Cs2Zn3CrP4 (C222)

The starting structure is that of Rb2Zn3GeAs4 (C222), with Ge replaced by Cr, As replaced by P, and Rb replaced by Cs.

Method
VASP relaxed the atoms and the lattice in PBE, with PBE PAW potentials (P, Cr_pv, Zn, Cs_sv), a 520 eV cutoff, Gaussian smearing of 0.1 eV and 4×4×4 k-points along the computed cell's own vectors. The spins are collinear and spin–orbit coupling is left out, so no moment has an orbital part. An atom's moment is the part within a sphere round it, so the atoms' moments needn't add up to the cell's. In a test, such moments on V to Ni lay typically 0.2 to 0.4 μB from measured ordered moments. In a test, a search of spin orders like the one below ended with antiparallel spins for three in four known antiferromagnets, and with parallel ones for seven in eight ferromagnets.

Computing times, on virtual CPUs of a shared server
Method | k-points | Work | Runs | Total CPU time
PBE (VASP) | 4×4×4 | 1 cell of 20 atoms, relaxed | 9 | 6.1 h
A total includes any relaxation, mostly from another method's geometry, and further runs for band edges, spin states, other properties or references, whose cells and meshes can differ.

The PBE formation energy is against the pure elements, each relaxed by the same method, and has no fitted corrections. In a test on known compounds, such values lay typically 0.05 eV per atom from measured enthalpies, and over 0.18 in one case of ten. It doesn't show whether the crystal is stable against other compounds.

Results
Net spin moment of the 20-atom cell: PBE gives 0.00 μB
Formation energy: PBE gives −0.383 eV/atom
Volume: PBE gives 24.47 Å³ per atom

In PBE the state given has antiparallel spins that cancel, and a gap at the computed k-points. Its spins started with sizes of 3 μB on Cr. The cell was doubled to hold this order. The crystal was first relaxed from a start with parallel spins, and two other patterns of signs were then tried at that geometry. The lower lay 18 meV per atom of Cr below the first state, so it was relaxed in its turn and is the one given. The first had parallel spins, with a net moment of 3.99 μB for this cell. An order that wasn't tried may lie lower. The relaxation kept the symmetry of the atoms and their starting spins. Any distortions of under 0.02 Å were then averaged out.

Structure
The crystal is orthorhombic (C222). Its 20-atom cell in JSON:
{"lattice_angstrom": [[-2.8758, 7.4073, 0.0], [-5.7515, 0.0, -5.7438], [-5.7515, 0.0, 5.7438]], "species": ["P", "P", "P", "P", "P", "P", "P", "P", "Cr", "Cr", "Zn", "Zn", "Zn", "Zn", "Zn", "Zn", "Cs", "Cs", "Cs", "Cs"], "fractional": [[0.1804, 0.1879, 0.9551], [0.1804, 0.7219, 0.9547], [0.8196, 0.5453, 0.7781], [0.8196, 0.5449, 0.3121], [0.1804, 0.6879, 0.4551], [0.1804, 0.2219, 0.4547], [0.8196, 0.0453, 0.2781], [0.8196, 0.0449, 0.8121], [0.0, 0.0, 0.0], [0.0, 0.5, 0.5], [0.0, 0.5, 0.0], [0.0, 0.75, 0.75], [0.0, 0.75, 0.25], [0.0, 0.0, 0.5], [0.0, 0.25, 0.25], [0.0, 0.25, 0.75], [0.5, 0.8721, 0.1279], [0.5, 0.3779, 0.1221], [0.5, 0.3721, 0.6279], [0.5, 0.8779, 0.6221]]}

Spin moments in μB, in the same order of atoms:
PBE: −0.04 −0.04 0.04 0.04 0.04 0.04 −0.04 −0.04 1.88 −1.88 0.00 0.00 0.00 0.00 0.00 0.00 0.00 0.00 0.00 0.00